Relaxed structures: Ni3Fe

In Ni3Fe, one Fe atom in 8 was replaced by Al, Zn or Ru. All runs used one cell of 32 atoms, in which the atoms and the lattice relaxed.

Al substituting for Fe in Ni3Fe (Pm-3m), 1 in 8, spin-polarized, relaxed in r2SCAN:
{"group": "Pm-3m", "cell": {"a": 7.03}, "sites": [["Al", "1a", 0, 0, 0], ["Fe", "1b", 0.5, 0.5, 0.5], ["Fe", "3c", 0, 0.5, 0.5], ["Fe", "3d", 0, 0, 0.5], ["Ni", "12i", 0, 0.2517, 0.2517], ["Ni", "12j", 0.2504, 0.2504, 0.5]]}

Al substituting for Fe in Ni3Fe (Pm-3m), 1 in 8, spin-polarized, relaxed in PBEsol:
{"group": "Pm-3m", "cell": {"a": 6.981}, "sites": [["Al", "1a", 0, 0, 0], ["Fe", "1b", 0.5, 0.5, 0.5], ["Fe", "3c", 0, 0.5, 0.5], ["Fe", "3d", 0, 0, 0.5], ["Ni", "12i", 0, 0.2522, 0.2522], ["Ni", "12j", 0.2504, 0.2504, 0.5]]}

Al substituting for Fe in Ni3Fe (Pm-3m), 1 in 8, spin-polarized, relaxed in r2SCAN+rVV10:
{"group": "Pm-3m", "cell": {"a": 7.007}, "sites": [["Al", "1a", 0, 0, 0], ["Fe", "1b", 0.5, 0.5, 0.5], ["Fe", "3c", 0, 0.5, 0.5], ["Fe", "3d", 0, 0, 0.5], ["Ni", "12i", 0, 0.2517, 0.2517], ["Ni", "12j", 0.2504, 0.2504, 0.5]]}

Zn substituting for Fe in Ni3Fe (Pm-3m), 1 in 8, spin-polarized, relaxed in r2SCAN:
{"group": "Pm-3m", "cell": {"a": 7.03}, "sites": [["Fe", "1b", 0.5, 0.5, 0.5], ["Fe", "3c", 0, 0.5, 0.5], ["Fe", "3d", 0, 0, 0.5], ["Ni", "12i", 0, 0.2522, 0.2522], ["Ni", "12j", 0.2506, 0.2506, 0.5], ["Zn", "1a", 0, 0, 0]]}

Zn substituting for Fe in Ni3Fe (Pm-3m), 1 in 8, spin-polarized, relaxed in PBEsol:
{"group": "Pm-3m", "cell": {"a": 6.98}, "sites": [["Fe", "1b", 0.5, 0.5, 0.5], ["Fe", "3c", 0, 0.5, 0.5], ["Fe", "3d", 0, 0, 0.5], ["Ni", "12i", 0, 0.2526, 0.2526], ["Ni", "12j", 0.2505, 0.2505, 0.5], ["Zn", "1a", 0, 0, 0]]}

Zn substituting for Fe in Ni3Fe (Pm-3m), 1 in 8, spin-polarized, relaxed in r2SCAN+rVV10:
{"group": "Pm-3m", "cell": {"a": 7.006}, "sites": [["Fe", "1b", 0.5, 0.5, 0.5], ["Fe", "3c", 0, 0.5, 0.5], ["Fe", "3d", 0, 0, 0.5], ["Ni", "12i", 0, 0.2521, 0.2521], ["Ni", "12j", 0.2505, 0.2505, 0.5], ["Zn", "1a", 0, 0, 0]]}

Ru substituting for Fe in Ni3Fe (Pm-3m), 1 in 8, spin-polarized, relaxed in r2SCAN:
{"group": "Pm-3m", "cell": {"a": 7.051}, "sites": [["Fe", "1b", 0.5, 0.5, 0.5], ["Fe", "3c", 0, 0.5, 0.5], ["Fe", "3d", 0, 0, 0.5], ["Ni", "12i", 0, 0.2522, 0.2522], ["Ni", "12j", 0.2505, 0.2505, 0.5], ["Ru", "1a", 0, 0, 0]]}

Ru substituting for Fe in Ni3Fe (Pm-3m), 1 in 8, spin-polarized, relaxed in PBEsol:
{"group": "Pm-3m", "cell": {"a": 7.0}, "sites": [["Fe", "1b", 0.5, 0.5, 0.5], ["Fe", "3c", 0, 0.5, 0.5], ["Fe", "3d", 0, 0, 0.5], ["Ni", "12i", 0, 0.2521, 0.2521], ["Ni", "12j", 0.2507, 0.2507, 0.5], ["Ru", "1a", 0, 0, 0]]}

Ru substituting for Fe in Ni3Fe (Pm-3m), 1 in 8, spin-polarized, relaxed in r2SCAN+rVV10:
{"group": "Pm-3m", "cell": {"a": 7.027}, "sites": [["Fe", "1b", 0.5, 0.5, 0.5], ["Fe", "3c", 0, 0.5, 0.5], ["Fe", "3d", 0, 0, 0.5], ["Ni", "12i", 0, 0.2522, 0.2522], ["Ni", "12j", 0.2505, 0.2505, 0.5], ["Ru", "1a", 0, 0, 0]]}
